Cubic YHfFe4 from first principles

The starting structure is that of YFe2 (Fd-3m), with 1/2 of the Y replaced by Hf in one ordered arrangement.

PBEsol: plane-wave DFT (GPAW), gave the structure
PET-OMat-S: machine-learned potential, relaxed for itself
r2SCAN: meta-GGA DFT (VASP), at the PBEsol geometry
LDA: plane-wave DFT (VASP), at the PBEsol geometry

Computing times, on virtual CPUs of a shared server
Method | k-points | One run
PBEsol (GPAW) | 10×10×10 | 1.7 min on 8 CPUs
LDA (VASP) | 10×10×10 | not given
r2SCAN (VASP) | 10×10×10 | not given
PET-OMat-S | n/a | under 1 s on 1 CPU
One run is the wall time to compute the 6-atom cell from scratch, at fixed geometry with those k-points, plus any analysis of its bands, orbitals and charges, which differs between methods.

The density of states is a broadened average over interpolated bands, and can be 20% or more from the value at the Fermi level itself. Bulk YHfFe4 was computed with parallel spins. At its relaxed geometry under PBEsol, one antiparallel start ends about 150 meV per magnetic atom higher, and no other order was tried.

The crystal is cubic (F-43m). Its primitive cell in extended XYZ format, in Å:
6
Lattice="0 3.5137 3.5137 3.5137 0 3.5137 3.5137 3.5137 0" pbc="T T T"
Fe 4.388 6.153 4.388
Fe 6.153 4.388 4.388
Fe 6.153 6.153 6.153
Fe 4.388 4.388 6.153
Y 3.514 3.514 3.514
Hf 1.757 1.757 1.757

Formation energy (eV/atom): PBEsol gives −0.205, PET-OMat-S gives −0.142
Spin moment per atom (μB): PBEsol gives 1.01, r2SCAN gives 1.14, LDA gives 0.94
Volume per atom (Å³): PBEsol gives 14.46, PET-OMat-S gives 14.84
Bulk modulus (GPa): PET-OMat-S gives 90
Density of states at E_F (states/eV per atom): PBEsol gives 0.71, r2SCAN gives 0.34, LDA gives 0.93

It has no band gap in PBEsol, and the states at the Fermi level are mainly Fe d.

At 0 K, PET-OMat-S finds no imaginary vibration in a supercell of 48 atoms.